Computed properties of Ba2MnCo3Sb4 (C222)

Ba2MnCo3Sb4 was derived from BaRh2P2 (I4/mmm) by replacing P by Sb, then replacing Rh by Co, then replacing 25% of the Co by Mn in an ordered pattern.

Structure relaxed by PBEsol in the program Quantum ESPRESSO. Also run on that structure: the hybrid HSE06 (our DFT code). Relaxed separately: the machine-learned potential PET-OMat-S.

Computing times, on virtual CPUs of a shared AMD EPYC server
Method | k-points | One run
PBEsol (Quantum ESPRESSO) | 5×6×6 | 7.1 min on 16 CPUs
r2SCAN (VASP) | 5×6×6 | not given
SCAN+rVV10 (VASP) | 5×6×6 | not given
HSE06 (our DFT code) | 5×6×6 | not given
PET-OMat-S | n/a | under 1 s on 1 CPU
PBEsol+DMFT (w2dynamics) | 6×6×6 | not given
One run is the wall time to compute the 10-atom cell from scratch, at fixed geometry with those k-points, plus any analysis of its bands, orbitals and charges, which differs between methods. DMFT's k-points and times are for primitive cells, which can have fewer atoms, and one run covers its bands and all the iterations of its loop.

The formation energy's elemental references include antiferromagnetic fcc Mn. HSE06 tends to make a metal's bands too wide and its moments too large, so a GGA is often nearer to measurement. The spins were started parallel, and another order may lie lower.

Property | Method and value
Formation energy (eV/atom) | PBEsol gives −0.326, PET-OMat-S gives −0.338
Spin moment per atom (μB) | PBEsol gives 0.55, HSE06 gives 0.90
Volume per atom (Å³) | PBEsol gives 22.46, PET-OMat-S gives 23.36
Bulk modulus (GPa) | PET-OMat-S gives 40

It has no band gap in PBEsol. It has none in HSE06 either. LDA in our DFT code has no result, as it relaxes the crystal to another structure. Dynamical mean-field theory (PBEsol+DMFT in w2dynamics; U = 7.3 eV and J = 0.88 eV on Co d; U = 6 eV and J = 0.76 eV on Mn d; a static U of 2 eV on Sb p) describes the paramagnet at 600 K. Such results depend on U and J, and some true Mott insulators stay metals. The paramagnet is a metal whose carriers scatter off the localised d electrons of Mn, so no mass enhancement is given. It has unscreened d moments of up to 3.2 μB.

At 0 K, PET-OMat-S finds no imaginary vibration in a supercell of 80 atoms. Its PBEsol energy of mixing from BaCo2Sb2 and BaMn2Sb2 in the I4/mmm structure is +18 meV/atom.

The crystal is orthorhombic (C222). Its primitive cell in extended XYZ format, in Å:
10
Lattice="4.4456 -4.4456 0 -4.4416 -4.4416 0 2.2208 2.2208 -5.6883" pbc="T T T"
Sb 2.218 -2.162 -1.641
Sb -2.216 -2.282 -1.641
Sb 0.061 -0.005 -4.048
Sb -0.059 -4.439 -4.048
Mn 2.224 -4.445 -2.844
Co 2.222 -0.001 -2.844
Co 4.445 -2.224 -2.844
Co 0.001 -2.222 -2.844
Ba 4.437 -4.437 0
Ba 0.01 -4.452 0